Y3Pt2AuZn3 (P-62m)

The starting structure is a calculated one from the Open Quantum Materials Database.

r2SCAN: meta-GGA DFT (our DFT code), gave the structure
HSE06: hybrid DFT (our DFT code), at the r2SCAN geometry
PBEsol: plane-wave DFT (our DFT code), relaxed for itself
MACE-MPA-0: machine-learned potential, relaxed for itself

Computing times, on virtual CPUs of a shared Intel Xeon server
Method | k-points | One run
r2SCAN (our DFT code) | 5×5×8 | 2 min on 1 CPU
r2SCAN (VASP) | 5×5×8 | not given
PBEsol (our DFT code) | 5×5×8 | 98 s on 1 CPU
r2SCAN+SOC (our DFT code) | 5×5×8 | 2.7 min on 2 CPUs
OFR2 (VASP) | 5×5×8 | not given
HSE06 (our DFT code) | 5×5×8 | 1.9 min on 6 CPUs
MACE-MPA-0 | n/a | under 1 s on 1 CPU
One run is the wall time to compute the 9-atom cell from scratch, at fixed geometry with those k-points, plus any analysis of its bands, orbitals and charges, which differs between methods.

HSE06 tends to make a metal's bands too wide and its moments too large, so a GGA is often nearer to measurement. The density of states is a broadened average over interpolated bands, and can be 20% or more from the value at the Fermi level itself.

The crystal is hexagonal (P-62m). Its primitive cell in extended XYZ format, in Å:
9
Lattice="7.3168 0 0 -3.6584 6.3365 0 0 0 3.8413" pbc="T T T"
Zn -0.941 1.629 1.921
Zn 1.881 0 1.921
Zn 2.718 4.707 1.921
Y -2.165 3.749 0
Y 4.33 0 0
Y 1.494 2.587 0
Pt 3.658 2.112 1.921
Pt 0 4.224 1.921
Au 0 0 0

Property | Method and value
Formation energy (eV/atom) | r2SCAN gives −0.948, PBEsol gives −0.869, MACE-MPA-0 gives −0.884
Volume per atom (Å³) | r2SCAN gives 19.79, PBEsol gives 19.27, MACE-MPA-0 gives 20.44
Bulk modulus (GPa) | PBEsol gives 109, MACE-MPA-0 gives 87
Density of states at E_F (states/eV per atom) | r2SCAN gives 0.65, HSE06 gives 0.57, PBEsol gives 0.67
Shear modulus (GPa) | PBEsol gives 37, MACE-MPA-0 gives 33
Debye temperature from elasticity (K) | PBEsol gives 240, MACE-MPA-0 gives 227
Highest phonon at Γ (cm⁻¹) | PBEsol gives 188, MACE-MPA-0 gives 154

It has no band gap in r2SCAN. It has none in HSE06 either.

At 0 K, PBEsol finds no imaginary vibration at the zone centre.